Relaxed structures: BaNbRhAs2

Films of BaNbRhAs2 with (100) faces were cut to different thicknesses. Each has the bulk's composition, and bare surfaces. The in-plane lattice was held at the bulk's, and all atoms relaxed.

BaNbRhAs2 (I-4m2), relaxed in PBEsol:
{"group": "I-4m2", "cell": {"a": 4.075, "c": 13.208}, "sites": [["As", "4e", 0, 0, 0.3644], ["Ba", "2a", 0, 0, 0], ["Nb", "2c", 0, 0.5, 0.25], ["Rh", "2d", 0, 0.5, 0.75]]}

The (100) surface of BaNbRhAs2 (I-4m2), 6.1 Å film, relaxed in r2SCAN:
15
Lattice="13.5806 0 0 0 4.1 0 0 0 17.0754" pbc="T T F"
As 2.255 2.05 6.386
Ba 6.584 2.05 6.363
As 11.635 2.05 6.641
Rh 3.57 0 6.664
Nb 10.3 0 7.181
Ba 0.308 0 8.538
As 5.121 0 8.538
As 7.969 0 8.538
Nb 3.573 2.05 8.538
Rh 9.407 2.05 8.538
Nb 10.3 0 9.894
Rh 3.57 0 10.412
As 11.635 2.05 10.434
As 2.255 2.05 10.69
Ba 6.584 2.05 10.712

The (100) surface of BaNbRhAs2 (I-4m2), 6.1 Å film, relaxed in PBEsol:
15
Lattice="13.2082 0 0 0 4.0753 0 0 0 17.0754" pbc="T T F"
As 2.12 2.038 6.387
Ba 6.395 2.038 6.373
Rh 3.444 0 6.671
As 11.374 2.038 6.777
Nb 9.985 0 7.104
Ba 0.298 0 8.538
As 5.005 0 8.538
As 7.791 0 8.538
Nb 3.449 2.038 8.538
Rh 9.28 2.038 8.538
Nb 9.985 0 9.971
As 11.374 2.038 10.298
Rh 3.444 0 10.405
As 2.12 2.038 10.688
Ba 6.395 2.038 10.702

The (100) surface of BaNbRhAs2 (I-4m2), 8.2 Å film, relaxed in r2SCAN:
20
Lattice="13.5806 0 0 0 4.1 0 0 0 19.113" pbc="T T F"
As 11.424 2.05 6.097
Nb 9.968 0 6.488
As 2.645 2.05 6.619
Ba 6.434 2.05 6.639
Rh 3.847 0 7.175
Ba 0.14 0 7.72
Rh 9.838 2.05 8.121
As 8.306 0 8.487
Nb 3.484 2.05 9.025
As 5.027 0 9.362
As 11.817 2.05 9.751
Nb 10.275 0 10.088
As 1.516 2.05 10.627
Rh 3.048 0 10.992
Ba 6.93 2.05 11.393
Rh 10.637 2.05 11.938
As 9.436 0 12.494
Ba 13.224 0 12.474
Nb 3.178 2.05 12.625
As 4.633 0 13.016

The (100) surface of BaNbRhAs2 (I-4m2), 8.2 Å film, relaxed in PBEsol:
20
Lattice="13.2082 0 0 0 4.0753 0 0 0 19.113" pbc="T T F"
As 11.095 2.038 6.23
Nb 9.645 0 6.607
As 2.615 2.038 6.598
Ba 6.257 2.038 6.59
Rh 3.814 0 7.198
Ba 0.211 0 7.758
Rh 9.476 2.038 8.214
As 7.966 0 8.586
Nb 3.412 2.038 9.023
As 4.947 0 9.399
As 11.551 2.038 9.714
Nb 10.016 0 10.09
As 1.362 2.038 10.527
Rh 2.871 0 10.899
Ba 6.815 2.038 11.355
Rh 10.418 2.038 11.915
As 9.219 0 12.515
Ba 12.861 0 12.523
Nb 3.04 2.038 12.506
As 4.491 0 12.883

The (100) surface of BaNbRhAs2 (I-4m2), 10.2 Å film, relaxed in r2SCAN:
25
Lattice="13.5806 0 0 0 4.1 0 0 0 21.1507" pbc="T T F"
As 2.258 2.05 6.396
As 11.628 2.05 6.428
Ba 6.716 2.05 6.53
Rh 3.506 0 6.702
Nb 10.193 0 6.712
Ba 0.062 0 8.222
Rh 10.035 2.05 8.451
As 4.973 0 8.644
As 8.526 0 8.592
Nb 3.408 2.05 8.633
Rh 3.318 0 10.575
Nb 10.135 0 10.575
As 1.725 2.05 10.575
Ba 6.779 2.05 10.575
As 11.612 2.05 10.575
As 4.973 0 12.506
Nb 3.408 2.05 12.518
As 8.526 0 12.558
Rh 10.035 2.05 12.7
Ba 0.062 0 12.929
Rh 3.506 0 14.448
Nb 10.193 0 14.439
Ba 6.716 2.05 14.62
As 11.628 2.05 14.723
As 2.258 2.05 14.754

The (100) surface of BaNbRhAs2 (I-4m2), 10.2 Å film, relaxed in PBEsol:
25
Lattice="13.2082 0 0 0 4.0753 0 0 0 21.1507" pbc="T T F"
As 2.149 2.038 6.409
Ba 6.484 2.038 6.54
As 11.373 2.038 6.459
Rh 3.415 0 6.74
Nb 9.936 0 6.743
Ba 0.067 0 8.281
Rh 9.761 2.038 8.461
As 8.247 0 8.578
Nb 3.321 2.038 8.637
As 4.881 0 8.671
Rh 3.226 0 10.575
Nb 9.827 0 10.575
As 1.652 2.038 10.575
Ba 6.605 2.038 10.575
As 11.318 2.038 10.575
As 4.881 0 12.48
Nb 3.321 2.038 12.514
As 8.247 0 12.573
Rh 9.761 2.038 12.69
Ba 0.067 0 12.87
Rh 3.415 0 14.411
Nb 9.936 0 14.408
Ba 6.484 2.038 14.611
As 2.149 2.038 14.742
As 11.373 2.038 14.692

The (100) surface of BaNbRhAs2 (I-4m2), 12.2 Å film, relaxed in r2SCAN:
30
Lattice="13.5806 0 0 0 4.1 0 0 0 23.1884" pbc="T T F"
As 11.559 2.05 6.317
As 2.431 2.05 6.39
Ba 6.691 2.05 6.575
Nb 10.115 0 6.719
Rh 3.687 0 6.817
Ba 0.132 0 7.936
Rh 9.953 2.05 8.328
As 8.41 0 8.645
Nb 3.51 2.05 8.665
As 5.045 0 8.866
As 11.584 2.05 10.318
Nb 10.081 0 10.547
As 1.8 2.05 10.522
Rh 3.331 0 10.737
Ba 6.738 2.05 10.88
Ba 13.528 0 12.308
Rh 10.121 2.05 12.452
Nb 3.29 2.05 12.642
As 8.59 0 12.667
As 4.793 0 12.871
As 11.835 2.05 14.322
Nb 10.3 0 14.523
As 1.62 2.05 14.544
Rh 3.162 0 14.86
Ba 6.922 2.05 15.252
Rh 10.478 2.05 16.372
Nb 3.324 2.05 16.47
Ba 13.481 0 16.613
As 9.221 0 16.798
As 4.769 0 16.872

The (100) surface of BaNbRhAs2 (I-4m2), 12.2 Å film, relaxed in PBEsol:
30
Lattice="13.2082 0 0 0 4.0753 0 0 0 23.1884" pbc="T T F"
As 2.328 2.038 6.427
As 11.273 2.038 6.375
Ba 6.45 2.038 6.55
Nb 9.823 0 6.752
Rh 3.606 0 6.876
Ba 0.135 0 8.019
Rh 9.65 2.038 8.361
As 8.106 0 8.629
Nb 3.444 2.038 8.688
As 4.977 0 8.898
As 11.305 2.038 10.309
Nb 9.795 0 10.515
As 1.748 2.038 10.545
Rh 3.263 0 10.749
Ba 6.556 2.038 10.89
Ba 13.161 0 12.298
Rh 9.867 2.038 12.44
As 8.352 0 12.643
Nb 3.19 2.038 12.674
As 4.701 0 12.88
As 11.582 2.038 14.29
Nb 10.048 0 14.501
As 1.502 2.038 14.559
Rh 3.045 0 14.827
Ba 6.739 2.038 15.17
Rh 10.21 2.038 16.312
Nb 3.219 2.038 16.436
Ba 13.054 0 16.639
As 4.668 0 16.813
As 8.932 0 16.761
